Relaxed structures: YScIn2N4

The amount of O in YScIn2N4 was varied, by putting it in place of one N atom (next to 3 In and 3 Sc) in cells of 32 and 8 atoms. In each cell the atoms and the lattice relaxed.

O substituting for N (next to 3 In and 3 Sc) in YScIn2N4 (R3m), 6.25% O, relaxed in PBEsol (VASP):
{"group": "R3m", "cell": {"a": 6.608, "c": 32.081}, "sites": [["In", "3a", 0, 0, 0.2496], ["In", "3a", 0, 0, 0.4985], ["In", "9b", 0.0078, 0.5039, 0.4999], ["In", "9b", 0.1667, 0.3334, 0.5834], ["N", "3a", 0, 0, 0.3792], ["N", "3a", 0, 0, 0.6231], ["N", "3a", 0, 0, 0.8749], ["N", "9b", 0.0038, 0.5019, 0.8725], ["N", "9b", 0.1669, 0.3339, 0.9571], ["N", "9b", 0.1671, 0.3342, 0.457], ["N", "9b", 0.1672, 0.3343, 0.7121], ["O", "3a", 0, 0, 0.1214], ["Sc", "3a", 0, 0, 0.7512], ["Sc", "9b", 0.1689, 0.3378, 0.0841], ["Y", "3a", 0, 0, 0.0012], ["Y", "9b", 0.1668, 0.3335, 0.3342]]}

O substituting for N (next to 3 In and 3 Sc) in YScIn2N4 (R3m), 25% O, spin-polarized, relaxed in PBEsol (VASP):
8
Lattice="-3.3259 0 0 -1.663 2.8803 0 0 1.9202 -11.3174" pbc="T T T"
O -3.326 3.84 -9.296
Sc -1.663 2.88 -8.419
N -3.326 1.92 -7.038
Y -3.326 3.84 -5.721
N -1.663 2.88 -4.255
In -3.326 1.92 -3.017
N -1.663 0.96 -1.564
In -1.663 2.88 -0.301
